Crystal record: Cu2Ga2Se2TeS (P1)

This crystal was built from CuAlSeTe (Cc) by replacing 50% of the Te by S in an ordered pattern, then replacing Al by Ga.

How was it computed?
Structure relaxed by r2SCAN in the program VASP. Also run on that structure: the hybrid HSE06 (VASP). Relaxed separately: PBEsol (VASP).

Computing times, on virtual CPUs of a shared AMD EPYC server
Method | k-points | One run
r2SCAN (VASP) | 5×5×5 | not given
r2SCAN (GPAW) | 5×5×5 | 2.5 min on 8 CPUs
PBEsol (VASP) | 5×5×5 | not given
r2SCAN0 (VASP) | 3×3×3 | not given
HSE06 (VASP) | 3×3×3 | not given
One run is the wall time to compute the 8-atom cell from scratch, at fixed geometry with those k-points, plus any analysis of its bands, orbitals and charges, which differs between methods.

Spin-orbit coupling is left out of the properties listed below, though the crystal holds Te. The formation energy's elemental references include the S8 molecule.

Where are the atoms?
The crystal is triclinic (P1). Its primitive cell in JSON:
{"lattice_angstrom": [[3.9807, -3.9801, -0.0398], [4.0033, 4.0028, 0.0001], [-3.9543, 0.0167, 5.6089]], "species": ["Ga", "Ga", "Cu", "Cu", "Se", "Se", "S", "Te"], "fractional": [[0.6589, 0.3928, 0.5101], [0.3871, 0.6134, 0.9897], [0.8784, 0.1475, 0.9734], [0.1221, 0.8988, 0.526], [0.7721, 0.5079, 0.2496], [0.5134, 0.76, 0.7493], [0.0144, 0.2655, 0.75], [0.2478, 0.0082, 0.2502]]}

What is known of its stability?
At 0 K, the machine-learned potential PET-OMAD-S finds no imaginary vibration in a supercell of 64 atoms.

What does the calculation predict?
Method | Band gap (eV) | Formation energy (eV/atom) | Volume per atom (Å³) | Harmonic-mean electron mass (m_e)
r2SCAN | 0.70 | −0.531 | 22.26 | 0.098
HSE06 | 1.47 | n/a | n/a | n/a
PBEsol | 0.31 | −0.421 | 21.89 | 0.051

In r2SCAN the gap is direct. r2SCAN0 typically makes a semiconductor's gap 0.7 eV too wide. The hybrid r2SCAN0 in the program VASP disagrees on the band gap, giving 2.33 eV.